Orthorhombic Au3Zn2Al from first principles

The starting structure is a calculated one from the Alexandria database (agm005717329).

Our DFT code relaxed the cell in r2SCAN, with our DFT code's soft PAW datasets, plane waves to 500 eV, Gaussian smearing of 0.1 eV. A copy was also relaxed with the machine-learned potential PET-OMat-S.

Computing times, on virtual CPUs of a shared AMD EPYC server
Method | k-points | One run
r2SCAN (our DFT code) | 9×9×12 | 81 s on 1 CPU
TASK (VASP) | 9×9×12 | not given
r2SCAN+SOC (our DFT code) | 9×9×12 | 83 s on 2 CPUs
HSE06 (our DFT code) | 7×7×10 | 38 s on 6 CPUs
PET-OMat-S | n/a | under 1 s on 1 CPU
One run is the wall time to compute the 6-atom cell from scratch, at fixed geometry with those k-points, plus any analysis of its bands, orbitals and charges, which differs between methods.

The density of states is a broadened average over interpolated bands, and can be 20% or more from the value at the Fermi level itself.

Orthorhombic, Cmmm (No. 65), with a = 4.493 Å, b = 13.505 Å, c = 3.113 Å
Al 2c (0, 1/2, 1/2)
Zn 4j (0, 0.1706, 1/2)
Au 2a (0, 0, 0), 4i (0, 0.3377, 0)

At 0 K, r2SCAN finds a vibration that is very soft or unstable.

Method | Formation energy (eV/atom) | Volume per atom (Å³) | Density of states at E_F (states/eV per atom) | Highest phonon at Γ (cm⁻¹)
r2SCAN | −0.252 | 15.74 | 0.21 | 252
PET-OMat-S | −0.262 | 16.29 | n/a | 243

It has no band gap in r2SCAN. It has none in HSE06 either.